Relaxed structures: TaW2MoN4

Biaxial strain was applied to TaW2MoN4 in the (0001) plane. Positive strain is tensile. The atoms and the rest of the lattice relaxed, so that the only stress is the imposed one.

TaW2MoN4 (P-3m1), -0.8% biaxial strain in the (0001) plane, relaxed in r2SCAN (VASP):
{"group": "P-3m1", "cell": {"a": 2.836, "c": 11.64}, "sites": [["Mo", "1a", 0, 0, 0], ["N", "2d", "1/3", "2/3", 0.3725], ["N", "2d", "1/3", "2/3", 0.8749], ["Ta", "1b", 0, 0, 0.5], ["W", "2c", 0, 0, 0.2471]]}

TaW2MoN4 (P-3m1), -0.8% biaxial strain in the (0001) plane, relaxed in PBEsol (VASP):
{"group": "P-3m1", "cell": {"a": 2.823, "c": 11.554}, "sites": [["Mo", "1a", 0, 0, 0], ["N", "2d", "1/3", "2/3", 0.372], ["N", "2d", "1/3", "2/3", 0.8755], ["Ta", "1b", 0, 0, 0.5], ["W", "2c", 0, 0, 0.247]]}

TaW2MoN4 (P-3m1), -1.6% biaxial strain in the (0001) plane, relaxed in r2SCAN (VASP):
{"group": "P-3m1", "cell": {"a": 2.813, "c": 11.693}, "sites": [["Mo", "1a", 0, 0, 0], ["N", "2d", "1/3", "2/3", 0.3726], ["N", "2d", "1/3", "2/3", 0.8749], ["Ta", "1b", 0, 0, 0.5], ["W", "2c", 0, 0, 0.2474]]}

TaW2MoN4 (P-3m1), -1.6% biaxial strain in the (0001) plane, relaxed in PBEsol (VASP):
{"group": "P-3m1", "cell": {"a": 2.8, "c": 11.608}, "sites": [["Mo", "1a", 0, 0, 0], ["N", "2d", "1/3", "2/3", 0.3721], ["N", "2d", "1/3", "2/3", 0.8756], ["Ta", "1b", 0, 0, 0.5], ["W", "2c", 0, 0, 0.2472]]}

TaW2MoN4 (P-3m1), -2.4% biaxial strain in the (0001) plane, relaxed in r2SCAN (VASP):
{"group": "P-3m1", "cell": {"a": 2.791, "c": 11.744}, "sites": [["Mo", "1a", 0, 0, 0], ["N", "2d", "1/3", "2/3", 0.3727], ["N", "2d", "1/3", "2/3", 0.8749], ["Ta", "1b", 0, 0, 0.5], ["W", "2c", 0, 0, 0.2476]]}

TaW2MoN4 (P-3m1), -2.4% biaxial strain in the (0001) plane, relaxed in PBEsol (VASP):
{"group": "P-3m1", "cell": {"a": 2.778, "c": 11.66}, "sites": [["Mo", "1a", 0, 0, 0], ["N", "2d", "1/3", "2/3", 0.3721], ["N", "2d", "1/3", "2/3", 0.8756], ["Ta", "1b", 0, 0, 0.5], ["W", "2c", 0, 0, 0.2474]]}

TaW2MoN4 (P-3m1), -2.4% biaxial strain in the (0001) plane, other dimensions held, relaxed in r2SCAN (VASP):
{"group": "P-3m1", "cell": {"a": 2.791, "c": 11.585}, "sites": [["Mo", "1a", 0, 0, 0], ["N", "2d", "1/3", "2/3", 0.3725], ["N", "2d", "1/3", "2/3", 0.8752], ["Ta", "1b", 0, 0, 0.5], ["W", "2c", 0, 0, 0.2474]]}

TaW2MoN4 (P-3m1), -2.4% biaxial strain in the (0001) plane, other dimensions held, relaxed in PBEsol (VASP):
{"group": "P-3m1", "cell": {"a": 2.778, "c": 11.498}, "sites": [["Mo", "1a", 0, 0, 0], ["N", "2d", "1/3", "2/3", 0.3721], ["N", "2d", "1/3", "2/3", 0.8758], ["Ta", "1b", 0, 0, 0.5], ["W", "2c", 0, 0, 0.2472]]}
